Relaxed structures: SnSb2S2Te2

Biaxial strain was applied to SnSb2S2Te2 in the (0001) plane. Positive strain is tensile. Indices refer to the conventional cell of the ordered crystal (R3m). The atoms and the rest of the lattice relaxed, so that the only stress is the imposed one.

SnSb2S2Te2 (R3m), -2.4% biaxial strain in the (0001) plane, relaxed in rev-vdW-DF2 (VASP):
{"group": "R3m", "cell": {"a": 4.061, "c": 40.298}, "sites": [["S", "3a", 0, 0, 0.1303], ["S", "3a", 0, 0, 0.7113], ["Sb", "3a", 0, 0, 0.0083], ["Sb", "3a", 0, 0, 0.5696], ["Sn", "3a", 0, 0, 0.4298], ["Te", "3a", 0, 0, 0.2924], ["Te", "3a", 0, 0, 0.8582]]}

SnSb2S2Te2 (R3m), -1.2% biaxial strain in the (0001) plane, relaxed in rev-vdW-DF2 (VASP):
{"group": "R3m", "cell": {"a": 4.111, "c": 39.761}, "sites": [["S", "3a", 0, 0, 0.2886], ["S", "3a", 0, 0, 0.8697], ["Sb", "3a", 0, 0, 0.4307], ["Sb", "3a", 0, 0, 0.9915], ["Sn", "3a", 0, 0, 0.5701], ["Te", "3a", 0, 0, 0.1421], ["Te", "3a", 0, 0, 0.7074]]}

SnSb2S2Te2 (R3m), +1.2% biaxial strain in the (0001) plane, relaxed in rev-vdW-DF2 (VASP):
{"group": "R3m", "cell": {"a": 4.21, "c": 38.717}, "sites": [["S", "3a", 0, 0, 0.1303], ["S", "3a", 0, 0, 0.7115], ["Sb", "3a", 0, 0, 0.0089], ["Sb", "3a", 0, 0, 0.5689], ["Sn", "3a", 0, 0, 0.4301], ["Te", "3a", 0, 0, 0.2928], ["Te", "3a", 0, 0, 0.8575]]}

SnSb2S2Te2 (R3m), +2.4% biaxial strain in the (0001) plane, relaxed in rev-vdW-DF2 (VASP):
{"group": "R3m", "cell": {"a": 4.26, "c": 38.197}, "sites": [["S", "3a", 0, 0, 0.1302], ["S", "3a", 0, 0, 0.7115], ["Sb", "3a", 0, 0, 0.0091], ["Sb", "3a", 0, 0, 0.5688], ["Sn", "3a", 0, 0, 0.4301], ["Te", "3a", 0, 0, 0.2929], ["Te", "3a", 0, 0, 0.8574]]}

SnSb2S2Te2 (R3m), +2.4% biaxial strain in the (0001) plane, other dimensions held, relaxed in rev-vdW-DF2 (VASP):
{"group": "R3m", "cell": {"a": 4.26, "c": 39.235}, "sites": [["S", "3a", 0, 0, 0.1294], ["S", "3a", 0, 0, 0.7098], ["Sb", "3a", 0, 0, 0.0084], ["Sb", "3a", 0, 0, 0.5699], ["Sn", "3a", 0, 0, 0.4303], ["Te", "3a", 0, 0, 0.2927], ["Te", "3a", 0, 0, 0.8593]]}
